Relaxed structures from a DFT study of S on O's site in HfO2 (Pca21)

They can include metastable forms and reference structures, such as a clean host or a free molecule. Learned potentials proposed many of the starting structures, and made any amorphous part.

A periodic cell (Hf32O63S, charge -1, net moment 1 μB), relaxed in HSE06:
96
Lattice="10.4923 0 0 5.2462 -10.0601 0 5.2462 0 -10.1175" pbc="T T T"
Hf 13.266 -6.228 -10.098
Hf 18.518 -6.194 -10.094
Hf 15.869 -3.871 -10.112
Hf 13.257 -1.205 -10.102
O 14.577 -9.902 -8.862
O 19.739 -9.916 -8.933
O 17.095 -5.198 -8.856
O 14.484 -4.864 -8.853
O 9.198 -4.678 -8.875
O 6.685 -0.221 -8.908
O 11.929 -0.133 -8.864
O 11.849 -5.197 -8.843
O 11.256 -2.738 -8.487
O 16.432 -7.886 -8.299
O 13.819 -7.239 -8.299
O 5.928 -2.846 -8.306
O 13.826 -2.187 -8.306
O 8.565 -2.12 -8.264
O 8.473 -7.042 -8.244
S 10.973 -8.027 -7.994
Hf 13.119 -8.995 -7.559
Hf 18.219 -8.827 -7.607
Hf 15.559 -6.185 -7.584
Hf 7.637 -3.806 -7.59
Hf 10.378 -1.194 -7.582
Hf 5.085 -1.131 -7.611
Hf 10.24 -5.831 -7.476
Hf 12.882 -3.854 -7.546
O 9.114 -9.851 -6.356
O 11.762 -0.182 -6.35
O 14.434 -9.894 -6.296
O 6.448 -5.218 -6.323
O 14.349 -4.832 -6.32
O 6.558 -0.283 -6.341
O 11.813 -5.36 -6.208
O 8.995 -4.764 -6.236
O 7.193 -7.907 -5.76
O 15.075 -7.202 -5.772
O 7.154 -2.877 -5.751
O 12.418 -2.846 -5.784
O 9.811 -2.159 -5.771
O 4.555 -2.149 -5.792
O 12.559 -8.018 -5.624
O 9.8 -7.078 -5.601
Hf 15.942 -8.901 -5.054
Hf 10.714 -8.836 -5.14
Hf 5.401 -3.853 -5.061
Hf 10.694 -3.872 -5.065
Hf 8.056 -1.194 -5.06
Hf 13.315 -1.153 -5.084
Hf 8.019 -6.212 -5.013
Hf 13.322 -6.229 -5.024
O 14.523 -9.875 -3.802
O 9.286 -9.842 -3.833
O 6.627 -5.227 -3.782
O 9.274 -4.831 -3.766
O 14.527 -4.847 -3.78
O 6.641 -0.205 -3.811
O 11.91 -0.194 -3.825
O 11.917 -5.228 -3.744
O 3.331 -2.165 -3.273
O 8.57 -2.187 -3.259
O 5.945 -7.915 -3.228
O 11.178 -7.906 -3.233
O 8.53 -7.172 -3.174
O 13.83 -7.205 -3.195
O 5.943 -2.866 -3.25
O 11.22 -2.857 -3.248
Hf 12.921 -8.897 -2.559
Hf 5.077 -1.158 -2.569
Hf 10.308 -1.205 -2.562
Hf 7.715 -8.901 -2.541
Hf 5.069 -6.219 -2.508
Hf 10.317 -6.204 -2.53
Hf 7.699 -3.877 -2.544
Hf 12.947 -3.853 -2.516
O 9.09 -9.867 -1.274
O 14.309 -9.901 -1.306
O 6.467 -5.251 -1.257
O 3.84 -4.861 -1.265
O 1.236 -0.248 -1.326
O 6.453 -0.197 -1.274
O 11.689 -5.219 -1.248
O 9.067 -4.851 -1.249
O 7.17 -2.878 -0.776
O 4.529 -2.18 -0.774
O 7.145 -7.929 -0.709
O 12.415 -7.888 -0.716
O 4.527 -7.223 -0.702
O 9.778 -7.196 -0.7
O 1.917 -2.883 -0.696
O 9.785 -2.171 -0.735
Hf 5.381 -8.975 -0.139
Hf 10.684 -8.876 -0.008
Hf 5.43 -3.838 -0.048
Hf 2.809 -1.199 -0.016

A periodic cell (Hf32O63S, charge -2), relaxed in HSE06:
96
Lattice="10.4923 0 0 5.2462 -10.0601 0 5.2462 0 -10.1175" pbc="T T T"
Hf 15.923 -8.886 -10.077
Hf 13.275 -6.233 -10.113
Hf 18.519 -6.188 -10.112
Hf 13.172 -1.3 -9.981
O 19.774 -9.947 -8.912
O 11.831 -5.15 -8.869
O 17.094 -5.201 -8.869
O 14.483 -4.879 -8.886
O 9.199 -4.658 -8.918
O 6.714 -0.226 -8.889
O 11.998 -0.016 -8.863
O 14.61 -9.965 -8.839
O 11.496 -2.498 -8.797
O 16.436 -7.849 -8.279
O 13.827 -7.26 -8.323
O 8.487 -7.02 -8.257
O 5.944 -2.848 -8.308
O 8.606 -2.164 -8.242
O 13.87 -2.191 -8.214
S 11.004 -7.986 -8.01
Hf 13.144 -9.02 -7.564
Hf 18.24 -8.802 -7.602
Hf 15.539 -6.169 -7.593
Hf 7.63 -3.833 -7.597
Hf 5.104 -1.134 -7.595
Hf 10.254 -5.769 -7.498
Hf 12.776 -3.818 -7.505
Hf 10.392 -1.395 -7.471
O 14.442 -9.918 -6.287
O 9.134 -9.825 -6.345
O 6.44 -5.221 -6.339
O 14.335 -4.819 -6.336
O 6.565 -0.268 -6.33
O 11.776 -0.21 -6.349
O 11.838 -5.394 -6.222
O 8.971 -4.785 -6.243
O 7.186 -7.921 -5.75
O 15.074 -7.206 -5.773
O 7.159 -2.875 -5.762
O 4.578 -2.117 -5.758
O 12.454 -2.832 -5.706
O 12.57 -8.026 -5.625
O 9.8 -7.078 -5.603
O 9.796 -2.115 -5.624
Hf 15.935 -8.928 -5.063
Hf 10.722 -8.818 -5.135
Hf 5.387 -3.85 -5.08
Hf 10.701 -3.868 -5.116
Hf 13.331 -1.118 -5.069
Hf 8.015 -6.227 -5.021
Hf 13.328 -6.234 -5.028
Hf 8.029 -1.178 -5.029
O 14.51 -9.865 -3.778
O 9.287 -9.829 -3.817
O 6.606 -5.243 -3.812
O 11.913 -5.216 -3.764
O 9.271 -4.839 -3.797
O 14.52 -4.848 -3.796
O 6.632 -0.197 -3.784
O 11.903 -0.191 -3.815
O 5.927 -2.87 -3.283
O 3.319 -2.149 -3.261
O 5.935 -7.92 -3.235
O 11.179 -7.896 -3.24
O 8.52 -7.173 -3.176
O 13.814 -7.209 -3.189
O 11.197 -2.862 -3.213
O 8.546 -2.182 -3.244
Hf 7.7 -3.897 -2.598
Hf 5.075 -1.161 -2.563
Hf 7.699 -8.9 -2.528
Hf 12.915 -8.906 -2.514
Hf 5.055 -6.231 -2.527
Hf 10.316 -6.2 -2.545
Hf 12.931 -3.837 -2.526
Hf 10.268 -1.217 -2.528
O 9.064 -9.875 -1.26
O 14.272 -9.919 -1.272
O 6.468 -5.271 -1.283
O 11.686 -5.218 -1.262
O 3.841 -4.868 -1.291
O 9.063 -4.859 -1.279
O 1.216 -0.257 -1.31
O 6.406 -0.195 -1.246
O 7.174 -2.89 -0.903
O 4.505 -2.206 -0.809
O 7.133 -7.934 -0.712
O 12.398 -7.87 -0.717
O 4.516 -7.237 -0.716
O 9.77 -7.203 -0.712
O 1.918 -2.886 -0.685
O 9.758 -2.182 -0.693
Hf 5.356 -8.992 -0.128
Hf 5.457 -3.839 -0.105
Hf 10.617 -3.877 -0.003
Hf 2.826 -1.202 -0.004

A periodic cell (Hf32O63S, charge -3, net moment 1 μB), relaxed in HSE06:
96
Lattice="10.4923 0 0 5.2462 -10.0601 0 5.2462 0 -10.1175" pbc="T T T"
Hf 15.925 -8.887 -10.072
Hf 13.263 -6.235 -10.103
Hf 18.563 -6.194 -10.083
Hf 8.084 -1.211 -10.107
Hf 13.166 -1.311 -9.976
O 19.782 -9.956 -8.915
O 17.08 -5.216 -8.874
O 11.861 -5.109 -8.88
O 14.486 -4.877 -8.887
O 9.141 -4.545 -8.915
O 6.706 -0.227 -8.893
O 12.012 -0.002 -8.879
O 14.605 -9.953 -8.844
O 11.502 -2.482 -8.798
O 16.424 -7.86 -8.271
O 13.829 -7.252 -8.315
O 5.938 -2.852 -8.308
O 8.457 -7.02 -8.244
O 13.877 -2.183 -8.21
O 8.58 -2.124 -8.2
S 11.008 -7.946 -8.045
Hf 13.125 -9.016 -7.567
Hf 18.242 -8.804 -7.603
Hf 15.545 -6.166 -7.602
Hf 7.634 -3.853 -7.587
Hf 5.113 -1.134 -7.596
Hf 10.238 -5.744 -7.509
Hf 12.783 -3.814 -7.507
Hf 10.381 -1.418 -7.451
O 11.779 -0.205 -6.357
O 14.44 -9.913 -6.287
O 9.141 -9.815 -6.345
O 11.904 -5.384 -6.261
O 6.44 -5.228 -6.337
O 14.367 -4.798 -6.338
O 6.565 -0.262 -6.327
O 8.932 -4.726 -6.198
O 15.078 -7.204 -5.773
O 4.575 -2.11 -5.752
O 7.187 -7.92 -5.747
O 7.138 -2.855 -5.745
O 12.445 -2.817 -5.711
O 12.569 -8.022 -5.633
O 9.804 -7.064 -5.598
O 9.808 -2.112 -5.599
Hf 10.697 -3.914 -5.154
Hf 15.935 -8.932 -5.072
Hf 10.723 -8.809 -5.136
Hf 5.393 -3.845 -5.082
Hf 13.328 -1.117 -5.074
Hf 8.02 -6.221 -5.022
Hf 13.337 -6.224 -5.048
Hf 8.033 -1.177 -5.029
O 14.516 -9.867 -3.775
O 9.288 -9.833 -3.816
O 6.606 -5.242 -3.814
O 11.909 -5.234 -3.775
O 9.274 -4.851 -3.777
O 14.514 -4.848 -3.801
O 6.636 -0.196 -3.782
O 11.9 -0.197 -3.819
O 5.92 -2.877 -3.271
O 3.314 -2.152 -3.259
O 5.941 -7.926 -3.245
O 11.175 -7.903 -3.235
O 8.522 -7.18 -3.173
O 13.812 -7.215 -3.209
O 11.194 -2.882 -3.205
O 8.538 -2.186 -3.239
Hf 7.701 -3.905 -2.592
Hf 5.073 -1.167 -2.557
Hf 7.701 -8.908 -2.53
Hf 12.92 -8.903 -2.505
Hf 5.05 -6.24 -2.539
Hf 10.319 -6.205 -2.533
Hf 12.924 -3.849 -2.528
Hf 10.269 -1.235 -2.532
O 9.062 -9.883 -1.26
O 14.266 -9.941 -1.273
O 6.468 -5.293 -1.288
O 11.694 -5.216 -1.268
O 3.855 -4.881 -1.296
O 9.06 -4.866 -1.27
O 1.216 -0.268 -1.315
O 6.401 -0.195 -1.249
O 7.171 -2.899 -0.902
O 4.506 -7.284 -0.769
O 4.508 -2.21 -0.801
O 7.138 -7.944 -0.719
O 12.396 -7.86 -0.72
O 9.768 -7.204 -0.704
O 1.924 -2.888 -0.684
O 9.758 -2.193 -0.692
Hf 5.357 -9.008 -0.129
Hf 5.452 -3.869 -0.094
Hf 10.628 -3.886 -0.001

A periodic cell (Hf32O63S, charge -4), relaxed in HSE06:
96
Lattice="10.4923 0 0 5.2462 -10.0601 0 5.2462 0 -10.1175" pbc="T T T"
Hf 15.904 -8.892 -10.112
Hf 13.295 -6.189 -10.096
Hf 18.507 -6.165 -10.105
Hf 13.176 -1.314 -9.993
O 14.6 -9.964 -8.852
O 19.763 -9.969 -8.95
O 14.481 -4.86 -8.875
O 9.193 -4.655 -8.892
O 6.726 -0.227 -8.864
O 11.975 -0.036 -8.906
O 11.811 -5.155 -8.844
O 17.086 -5.201 -8.843
O 11.464 -2.529 -8.786
O 16.421 -7.857 -8.327
O 13.801 -7.237 -8.315
O 8.473 -7.009 -8.273
O 5.934 -2.85 -8.294
O 8.59 -2.18 -8.204
O 13.845 -2.197 -8.204
S 10.96 -7.989 -8.008
Hf 18.271 -8.819 -7.699
Hf 13.117 -8.997 -7.573
Hf 15.535 -6.175 -7.606
Hf 5.099 -1.124 -7.613
Hf 10.211 -5.791 -7.452
Hf 7.614 -3.852 -7.549
Hf 12.75 -3.823 -7.483
Hf 10.367 -1.431 -7.469
O 9.12 -9.838 -6.384
O 11.78 -0.248 -6.378
O 14.428 -9.938 -6.327
O 6.375 -5.221 -6.309
O 14.302 -4.826 -6.329
O 6.548 -0.264 -6.327
O 11.81 -5.405 -6.192
O 8.911 -4.838 -6.194
O 17.696 -7.941 -5.942
O 15.022 -7.248 -5.864
O 7.149 -2.854 -5.758
O 4.561 -2.124 -5.767
O 12.441 -2.842 -5.685
O 12.561 -8.024 -5.617
O 9.79 -2.121 -5.61
O 9.755 -7.097 -5.544
Hf 15.967 -8.919 -5.172
Hf 10.703 -8.822 -5.141
Hf 10.683 -3.875 -5.077
Hf 13.339 -1.11 -5.075
Hf 13.343 -6.231 -5.022
Hf 5.38 -3.85 -5.029
Hf 8.025 -1.161 -5.037
Hf 7.91 -6.356 -4.891
O 9.299 -9.861 -3.88
O 14.508 -9.807 -3.833
O 6.685 -5.084 -3.809
O 9.308 -4.854 -3.764
O 14.554 -4.902 -3.785
O 6.64 -0.186 -3.793
O 11.848 -0.151 -3.823
O 6.221 -7.561 -3.742
O 11.94 -5.215 -3.747
O 5.936 -2.806 -3.268
O 3.314 -2.158 -3.274
O 11.198 -7.9 -3.232
O 13.857 -7.244 -3.188
O 11.205 -2.837 -3.184
O 8.572 -2.135 -3.249
O 8.553 -7.181 -3.067
Hf 7.747 -3.847 -2.596
Hf 5.048 -1.116 -2.576
Hf 12.93 -8.927 -2.522
Hf 10.328 -6.212 -2.525
Hf 12.944 -3.837 -2.515
Hf 10.3 -1.103 -2.534
Hf 7.472 -8.845 -2.437
Hf 5.09 -6.419 -2.43
O 14.22 -9.991 -1.267
O 9.064 -9.845 -1.285
O 6.498 -5.305 -1.275
O 11.701 -5.224 -1.254
O 3.868 -4.869 -1.293
O 9.089 -4.832 -1.266
O 6.402 -0.2 -1.269
O 1.325 -0.429 -1.23
O 7.172 -2.916 -0.878
O 4.515 -2.207 -0.813
O 12.413 -7.877 -0.726
O 9.804 -7.158 -0.665
O 9.769 -2.189 -0.68
O 7.192 -7.929 -0.595
O 4.492 -7.178 -0.601
O 1.966 -2.95 -0.637
Hf 5.39 -8.988 -0.205
Hf 5.447 -3.872 -0.12
Hf 10.635 -3.857 -0.003
Hf 2.851 -1.204 0.001

A periodic cell (Hf32O63S, charge +4), relaxed in DD-RSH-CAM:
96
Lattice="10.4923 0 0 5.2462 -10.0601 0 5.2462 0 -10.1175" pbc="T T T"
Hf 15.874 -3.879 -10.094
O 6.56 -0.209 -8.997
O 14.678 -9.953 -8.936
O 19.808 -9.805 -8.859
O 11.816 -5.258 -8.878
O 9.162 -4.618 -8.868
O 11.98 -0.144 -8.857
O 17.149 -5.191 -8.826
O 14.476 -5.032 -8.833
O 16.419 -7.834 -8.342
O 8.724 -7.146 -8.349
O 5.893 -2.869 -8.29
O 11.187 -2.894 -8.343
O 13.82 -2.19 -8.347
O 13.357 -7.404 -8.154
O 8.441 -1.881 -8.145
Hf 13.151 -9.569 -7.69
Hf 18.215 -8.829 -7.594
Hf 12.946 -3.861 -7.587
Hf 7.633 -3.719 -7.58
Hf 5.013 -1.177 -7.589
Hf 15.691 -6.138 -7.493
Hf 10.128 -5.847 -7.532
Hf 10.481 -1.219 -7.536
S 11.965 -7.534 -7.42
O 14.443 -9.933 -6.259
O 9.086 -9.848 -6.337
O 6.481 -5.14 -6.314
O 11.715 -5.132 -6.293
O 14.362 -4.784 -6.314
O 9.04 -4.747 -6.276
O 6.496 -0.216 -6.345
O 11.757 -0.119 -6.338
O 12.388 -7.757 -5.938
O 9.82 -7.193 -5.862
O 12.401 -2.792 -5.857
O 7.147 -7.802 -5.832
O 15.008 -7.178 -5.8
O 9.829 -2.178 -5.763
O 4.538 -2.126 -5.777
O 7.158 -2.829 -5.745
Hf 13.28 -1.163 -5.052
Hf 10.577 -8.926 -5.022
Hf 15.939 -8.85 -5.038
Hf 8.052 -6.19 -5.003
Hf 13.385 -6.045 -4.969
Hf 5.44 -3.78 -5.025
Hf 10.702 -3.808 -4.982
Hf 8.082 -1.211 -4.993
O 9.282 -9.867 -3.8
O 14.537 -9.861 -3.789
O 6.681 -5.198 -3.797
O 11.959 -5.171 -3.752
O 9.331 -4.862 -3.775
O 14.564 -4.814 -3.772
O 6.658 -0.15 -3.832
O 11.922 -0.145 -3.825
O 11.244 -7.849 -3.349
O 8.616 -7.212 -3.265
O 13.866 -7.202 -3.309
O 8.62 -2.191 -3.262
O 5.989 -7.877 -3.24
O 5.992 -2.835 -3.239
O 11.264 -2.828 -3.249
O 3.351 -2.158 -3.248
Hf 12.954 -8.868 -2.566
Hf 10.34 -1.188 -2.561
Hf 7.722 -8.879 -2.527
Hf 5.095 -6.221 -2.516
Hf 10.362 -6.205 -2.51
Hf 7.723 -3.855 -2.538
Hf 12.975 -3.826 -2.477
Hf 5.098 -1.166 -2.532
O 9.099 -9.876 -1.295
O 14.338 -9.89 -1.305
O 6.498 -5.229 -1.289
O 3.864 -4.873 -1.26
O 9.088 -4.834 -1.264
O 1.245 -0.218 -1.346
O 6.492 -0.178 -1.292
O 11.698 -5.203 -1.239
O 12.403 -7.841 -0.785
O 7.099 -7.917 -0.651
O 4.535 -7.222 -0.732
O 9.717 -7.222 -0.712
O 1.911 -2.891 -0.674
O 7.157 -2.863 -0.732
O 4.518 -2.192 -0.749
O 9.798 -2.169 -0.733
Hf 5.329 -9.003 -0.188
Hf 7.989 -6.17 -0.101
Hf 5.428 -3.851 -0.052
Hf 2.813 -1.211 -0.106
Hf 10.722 -8.868 -0.04
Hf 13.271 -6.171 -0.006
Hf 8.041 -1.191 -0.017

A periodic cell (Hf32O63S, charge +3, net moment 1 μB), relaxed in DD-RSH-CAM:
96
Lattice="10.4923 0 0 5.2462 -10.0601 0 5.2462 0 -10.1175" pbc="T T T"
Hf 18.529 -6.198 -10.109
Hf 15.893 -3.885 -10.097
O 19.812 -9.832 -8.855
O 11.863 -5.171 -8.883
O 9.179 -4.66 -8.851
O 6.632 -0.245 -8.914
O 14.616 -9.903 -8.832
O 17.165 -5.203 -8.82
O 14.503 -5.052 -8.834
O 11.958 -0.155 -8.849
O 13.154 -7.411 -8.392
O 16.415 -7.838 -8.343
O 8.702 -7.159 -8.315
O 5.899 -2.888 -8.289
O 11.197 -2.876 -8.32
O 13.825 -2.201 -8.344
O 8.524 -2.021 -8.194
S 11.578 -7.64 -8.121
Hf 18.204 -8.844 -7.583
Hf 12.952 -3.862 -7.575
Hf 7.634 -3.74 -7.568
Hf 5.036 -1.188 -7.595
Hf 13.105 -9.384 -7.516
Hf 15.699 -6.14 -7.496
Hf 10.113 -5.825 -7.47
Hf 10.433 -1.226 -7.53
O 9.098 -9.847 -6.337
O 6.45 -5.16 -6.289
O 11.694 -5.165 -6.295
O 14.329 -4.847 -6.316
O 6.484 -0.278 -6.325
O 11.75 -0.14 -6.327
O 14.421 -9.983 -6.208
O 8.996 -4.74 -6.232
O 12.413 -7.943 -5.943
O 14.959 -7.264 -5.894
O 7.128 -7.817 -5.835
O 9.774 -7.159 -5.784
O 12.404 -2.821 -5.817
O 4.52 -2.162 -5.801
O 7.139 -2.848 -5.737
O 9.821 -2.202 -5.739
Hf 10.624 -8.888 -5.062
Hf 15.932 -8.878 -5.03
Hf 8.033 -6.213 -4.977
Hf 13.311 -6.165 -5.046
Hf 5.403 -3.807 -5.01
Hf 10.701 -3.821 -4.959
Hf 8.066 -1.253 -4.954
Hf 13.298 -1.17 -5.049
O 9.298 -9.87 -3.797
O 14.551 -9.89 -3.756
O 6.66 -5.197 -3.779
O 11.955 -5.205 -3.764
O 9.32 -4.869 -3.755
O 14.537 -4.874 -3.792
O 6.67 -0.156 -3.81
O 11.925 -0.174 -3.806
O 5.997 -7.87 -3.296
O 11.243 -7.856 -3.336
O 13.865 -7.248 -3.349
O 3.362 -2.185 -3.261
O 8.604 -7.209 -3.231
O 11.258 -2.856 -3.221
O 5.987 -2.83 -3.247
O 8.624 -2.208 -3.229
Hf 7.722 -8.894 -2.524
Hf 12.958 -8.884 -2.544
Hf 5.08 -6.237 -2.529
Hf 10.363 -6.219 -2.508
Hf 7.709 -3.865 -2.526
Hf 12.985 -3.856 -2.487
Hf 5.091 -1.16 -2.521
Hf 10.349 -1.198 -2.527
O 9.093 -9.877 -1.255
O 14.336 -9.903 -1.278
O 6.477 -5.224 -1.286
O 3.863 -4.883 -1.254
O 9.095 -4.823 -1.259
O 1.244 -0.224 -1.309
O 6.479 -0.18 -1.274
O 11.71 -5.218 -1.238
O 7.083 -7.886 -0.773
O 12.386 -7.853 -0.767
O 4.505 -7.259 -0.766
O 9.724 -7.223 -0.705
O 1.923 -2.889 -0.675
O 7.155 -2.86 -0.735
O 4.533 -2.178 -0.73
O 9.804 -2.175 -0.707
Hf 5.371 -8.995 -0.153
Hf 7.989 -6.165 -0.122
Hf 10.692 -8.883 -0.01
Hf 5.429 -3.846 -0.026
Hf 2.817 -1.21 -0.024
Hf 8.039 -1.193 -0.005

A periodic cell (Hf32O63S, charge +2), relaxed in DD-RSH-CAM:
96
Lattice="10.4923 0 0 5.2462 -10.0601 0 5.2462 0 -10.1175" pbc="T T T"
Hf 18.534 -6.205 -10.107
Hf 15.896 -3.881 -10.096
O 19.803 -9.838 -8.887
O 11.877 -5.13 -8.869
O 6.65 -0.24 -8.889
O 11.94 -0.155 -8.851
O 14.577 -9.871 -8.804
O 17.17 -5.2 -8.819
O 14.506 -5.057 -8.832
O 9.192 -4.679 -8.843
O 13.018 -7.419 -8.428
O 16.403 -7.841 -8.333
S 11.395 -7.705 -8.308
O 8.678 -7.156 -8.299
O 5.9 -2.886 -8.287
O 11.202 -2.856 -8.306
O 13.832 -2.197 -8.344
O 8.547 -2.062 -8.22
Hf 18.207 -8.85 -7.589
Hf 12.962 -3.858 -7.559
Hf 7.641 -3.747 -7.566
Hf 5.05 -1.163 -7.609
Hf 15.705 -6.129 -7.498
Hf 10.145 -5.837 -7.465
Hf 10.407 -1.207 -7.541
Hf 13.062 -9.256 -7.439
O 9.113 -9.838 -6.355
O 6.457 -5.163 -6.282
O 11.698 -5.172 -6.293
O 14.333 -4.863 -6.312
O 6.485 -0.273 -6.314
O 11.757 -0.149 -6.334
O 14.421 -9.984 -6.221
O 9.001 -4.732 -6.231
O 14.98 -7.273 -5.916
O 7.144 -7.828 -5.83
O 9.784 -7.123 -5.75
O 12.414 -2.83 -5.794
O 4.525 -2.166 -5.814
O 12.477 -7.992 -5.71
O 7.139 -2.847 -5.736
O 9.824 -2.194 -5.731
Hf 10.683 -8.838 -5.07
Hf 13.316 -1.161 -5.061
Hf 15.933 -8.891 -5.044
Hf 8.038 -6.208 -4.981
Hf 13.288 -6.243 -5.048
Hf 5.391 -3.814 -5.006
Hf 10.703 -3.827 -4.961
Hf 8.062 -1.243 -4.96
O 9.302 -9.87 -3.81
O 14.55 -9.891 -3.767
O 6.66 -5.199 -3.774
O 11.943 -5.225 -3.761
O 14.542 -4.874 -3.78
O 6.665 -0.181 -3.788
O 11.921 -0.186 -3.82
O 9.31 -4.858 -3.748
O 5.985 -7.878 -3.315
O 11.201 -7.884 -3.25
O 13.859 -7.231 -3.299
O 3.36 -2.187 -3.265
O 8.592 -7.201 -3.232
O 11.251 -2.874 -3.213
O 5.974 -2.836 -3.24
O 8.615 -2.212 -3.232
Hf 7.729 -8.901 -2.553
Hf 12.943 -8.882 -2.546
Hf 5.078 -6.235 -2.53
Hf 10.343 -6.212 -2.494
Hf 7.701 -3.865 -2.522
Hf 12.988 -3.866 -2.494
Hf 5.087 -1.152 -2.525
Hf 10.341 -1.211 -2.543
O 9.087 -9.872 -1.254
O 14.318 -9.924 -1.302
O 6.463 -5.217 -1.272
O 1.247 -0.242 -1.325
O 6.469 -0.179 -1.265
O 11.706 -5.221 -1.233
O 3.859 -4.876 -1.243
O 9.079 -4.827 -1.249
O 7.079 -7.884 -0.846
O 4.481 -7.271 -0.799
O 12.386 -7.866 -0.735
O 9.713 -7.214 -0.683
O 1.927 -2.889 -0.672
O 7.154 -2.854 -0.735
O 4.537 -2.164 -0.717
O 9.802 -2.178 -0.712
Hf 5.372 -8.996 -0.202
Hf 7.958 -6.174 -0.108
Hf 10.675 -8.883 -0.004
Hf 5.428 -3.832 -0.01
Hf 2.811 -1.195 -0.005
Hf 8.031 -1.188 -0.003

A periodic cell (Hf32O63S, charge +1, net moment 1 μB), relaxed in DD-RSH-CAM:
96
Lattice="10.4923 0 0 5.2462 -10.0601 0 5.2462 0 -10.1175" pbc="T T T"
Hf 13.26 -6.235 -10.107
Hf 18.515 -6.208 -10.111
Hf 8.059 -1.205 -10.115
O 19.787 -9.876 -8.921
O 9.183 -4.711 -8.866
O 6.692 -0.184 -8.906
O 11.928 -0.184 -8.859
O 14.587 -9.913 -8.837
O 11.86 -5.202 -8.828
O 17.112 -5.221 -8.848
O 14.496 -4.879 -8.842
O 16.445 -7.881 -8.313
O 13.73 -7.27 -8.303
O 11.194 -2.889 -8.304
O 5.922 -2.842 -8.332
O 13.825 -2.162 -8.321
O 8.564 -2.122 -8.251
O 8.588 -7.129 -8.25
S 10.967 -7.928 -8.134
Hf 18.185 -8.871 -7.585
Hf 15.555 -6.205 -7.565
Hf 7.606 -3.794 -7.59
Hf 12.97 -3.835 -7.565
Hf 10.381 -1.213 -7.559
Hf 5.091 -1.14 -7.603
Hf 13.118 -9.051 -7.529
Hf 10.204 -5.801 -7.476
O 9.127 -9.837 -6.357
O 14.412 -9.922 -6.285
O 6.421 -5.2 -6.322
O 11.692 -5.131 -6.274
O 14.306 -4.861 -6.312
O 9.001 -4.723 -6.255
O 6.528 -0.229 -6.336
O 11.751 -0.161 -6.343
O 7.176 -7.88 -5.777
O 15.042 -7.219 -5.788
O 7.131 -2.851 -5.77
O 12.412 -2.813 -5.784
O 4.541 -2.166 -5.819
O 12.489 -7.945 -5.709
O 9.8 -7.081 -5.692
O 9.814 -2.16 -5.738
Hf 10.696 -8.831 -5.095
Hf 13.324 -1.153 -5.07
Hf 15.938 -8.89 -5.037
Hf 8.026 -6.206 -5.015
Hf 13.291 -6.221 -5.028
Hf 5.4 -3.845 -5.037
Hf 10.685 -3.804 -4.961
Hf 8.038 -1.203 -5.031
O 9.302 -9.859 -3.817
O 14.527 -9.886 -3.802
O 6.653 -5.212 -3.78
O 11.93 -5.208 -3.766
O 14.539 -4.859 -3.78
O 9.291 -4.844 -3.758
O 6.653 -0.181 -3.806
O 11.921 -0.188 -3.827
O 11.199 -7.885 -3.255
O 13.838 -7.21 -3.255
O 3.353 -2.177 -3.271
O 8.59 -2.207 -3.263
O 5.962 -7.915 -3.234
O 8.564 -7.193 -3.222
O 5.968 -2.856 -3.245
O 11.239 -2.866 -3.213
Hf 12.932 -8.882 -2.554
Hf 10.316 -1.202 -2.566
Hf 7.735 -8.907 -2.545
Hf 5.079 -6.224 -2.517
Hf 10.323 -6.212 -2.511
Hf 7.703 -3.878 -2.514
Hf 12.984 -3.862 -2.5
Hf 5.088 -1.164 -2.542
O 9.093 -9.885 -1.262
O 14.319 -9.92 -1.325
O 6.463 -5.236 -1.252
O 11.708 -5.227 -1.255
O 3.852 -4.878 -1.253
O 1.249 -0.261 -1.342
O 6.467 -0.188 -1.274
O 9.074 -4.864 -1.243
O 4.497 -7.253 -0.762
O 7.126 -7.92 -0.737
O 12.402 -7.892 -0.724
O 9.762 -7.217 -0.708
O 1.931 -2.893 -0.689
O 7.158 -2.872 -0.72
O 4.543 -2.185 -0.737
O 9.785 -2.183 -0.744
Hf 5.38 -8.998 -0.224
Hf 10.676 -8.895 -0.002
Hf 5.427 -3.853 -0.022
Hf 10.642 -3.878 -0.004
Hf 8.036 -1.191 -0.005
